Relaxed structures: AlSb

One point defect at a time was put into AlSb: Sb vacancy; Sb-on-Al antisite. The perfect cell has 32 atoms. Its lattice was held, and the atoms relaxed.

A neutral Sb vacancy in AlSb (F-43m), 32-atom cell, spin-polarized, relaxed in PBE (VASP):
{"group": "I-43m", "cell": {"a": 12.464}, "sites": [["Al", "8c", 0.1111, 0.1111, 0.1111], ["Al", "24g", 0.1259, 0.3734, 0.3734], ["Sb", "6b", 0, 0, 0.5], ["Sb", "24g", 0.0006, 0.2459, 0.2459]]}

A neutral Sb-on-Al antisite in AlSb (F-43m), 32-atom cell, relaxed in PBE (VASP):
{"group": "I-43m", "cell": {"a": 12.464}, "sites": [["Al", "6b", 0, 0, 0.5], ["Al", "24g", 0.0009, 0.253, 0.253], ["Sb", "2a", 0, 0, 0], ["Sb", "8c", 0.1374, 0.1374, 0.8626], ["Sb", "24g", 0.1237, 0.1237, 0.375]]}
